Monoclinic In4P2BiSb from first principles

In4P2BiSb was derived from In4P2AsSb (Pmm2; itself made from In2PAs by substitution) by replacing As by Bi, then rearranging the Bi and Sb atoms into a pattern of space group Pm.

How was it computed?
r2SCAN: meta-GGA DFT (VASP), gave the structure
PBEsol: plane-wave DFT (VASP), relaxed for itself

Computing times, on virtual CPUs of a shared Intel Xeon server
Method | k-points | One run
r2SCAN (VASP) | 3×3×2 | not given
r2SCAN (GPAW) | 3×3×2 | 51 min on 8 CPUs
PBEsol (VASP) | 3×3×2 | not given
LAK (VASP) | 3×3×2 | not given
HSE06 (VASP) | 2×2×1 | not given
One run is the wall time to compute the 24-atom cell from scratch, at fixed geometry with those k-points, plus any analysis of its bands, orbitals and charges, which differs between methods.

The formation energy's elemental references include orthorhombic P.

What does the calculation predict?
Property | Method and value
Formation energy (eV/atom) | r2SCAN gives −0.194, PBEsol gives −0.040
Volume per atom (Å³) | r2SCAN gives 30.97, PBEsol gives 30.47

It has no band gap in r2SCAN.

What is known of its stability?
At 0 K, the machine-learned potential PET-MAD-S 1.6 finds no imaginary vibration at the zone centre.

Where are the atoms?
data_In4P2BiSb
_symmetry_space_group_name_H-M 'Pm'
_symmetry_Int_Tables_number 6
_cell_length_a 7.715
_cell_length_b 8.871
_cell_length_c 10.862
_cell_angle_alpha 90
_cell_angle_beta 90.57
_cell_angle_gamma 90
loop_
_atom_site_label
_atom_site_fract_x
_atom_site_fract_y
_atom_site_fract_z
P1 0.6673 0.2502 0.1666
P2 0.3335 0.2516 0.8333
P3 0.0005 0.2513 0.4999
Bi1 0.8327 0 0.8335
Bi2 0.5012 0 0.4982
Sb1 0.1677 0 0.1667
In1 0.8114 0.5 0.0893
In2 0.4852 0.5 0.7586
In3 0.151 0.5 0.4278
In4 0.3524 0.2467 0.0742
In5 0.0187 0.2532 0.7408
In6 0.6858 0.2552 0.4074
In7 0.8176 0 0.0959
In8 0.4759 0 0.76
In9 0.1448 0 0.4243
Sb2 0.8338 0.5 0.8322
Sb3 0.5 0.5 0.5011
Bi3 0.1664 0.5 0.1659